Monoclinic Zn2Pb2SeS3 from first principles

This crystal was modelled from MgCdSe2 (Pc) by replacing 75% of the Se by S in an ordered pattern, then replacing Mg by Zn, then replacing Cd by Pb.

Method
The geometry is from HSE06 (our DFT code, 420 eV cutoff) under symmetry constraints. Values from r2SCAN (our DFT code) and the machine-learned potential SevenNet-0 follow a separate relaxation.

Computing times, on virtual CPUs of a shared AMD EPYC server
Method | k-points | One run
HSE06 (our DFT code) | 4×3×3 | 1.9 min on 1 CPU
r2SCAN (our DFT code) | 7×4×4 | 2 min on 1 CPU
OFR2 (VASP) | 7×4×4 | not given
r2SCAN+rVV10 (our DFT code) | 7×4×4 | 59 s on 1 CPU
DD-r2SCANH (our DFT code) | 4×2×2 | 81 s on 1 CPU
SevenNet-0 | n/a | under 1 s on 1 CPU
One run is the wall time to compute the 8-atom cell from scratch, at fixed geometry with those k-points, plus any analysis of its bands, orbitals and charges, which differs between methods. One run of DD-r2SCANH (our DFT code) leaves out the run for its permittivity. Semilocal runs correct the energies, forces and stresses of HSE06 (our DFT code) for a coarse k-mesh, and a single run's time leaves them out.

Spin-orbit coupling is left out of the properties listed below, though the crystal holds Pb. The formation energy's elemental references include the S8 molecule. The HSE06 k-mesh is coarse, which can put its gap about 0.05 eV off.

Properties
Property | HSE06 | r2SCAN | SevenNet-0
Band gap (eV) | 2.49 | 1.98 | n/a
Formation energy (eV/atom) | −0.687 | −0.746 | −0.591
Volume per atom (Å³) | 25.08 | 24.79 | 25.46
Bulk modulus (GPa) | n/a | n/a | 42
Harmonic-mean electron mass (m_e) | n/a | 0.469 | n/a
Harmonic-mean hole mass (m_e) | n/a | 0.74 | n/a

In HSE06 the gap is indirect. Local-orbital PBEsol in the program SIESTA disagrees on the harmonic-mean electron mass, giving 0.281 m_e.

Stability
At 0 K, HSE06 finds no imaginary vibration at the zone centre.

Structure
The crystal is monoclinic (Pm). Its primitive cell in extended XYZ format, in Å:
8
Lattice="4.0419 -0.0025 -0.2898 -0.0005 7.7858 -0.0727 -3.5868 -0.0652 6.6327" pbc="T T T"
Zn 3.5 0.853 -0.143
Zn 1.717 6.913 3.263
S -2.195 0.563 5.422
S 3.552 3.132 0.56
S 1.758 4.587 3.855
Se -0.404 7.151 2.012
Pb -0.292 2.751 3.607
Pb 1.504 4.978 0.318

Pb has 3 S at 2.76 to 2.83 Å.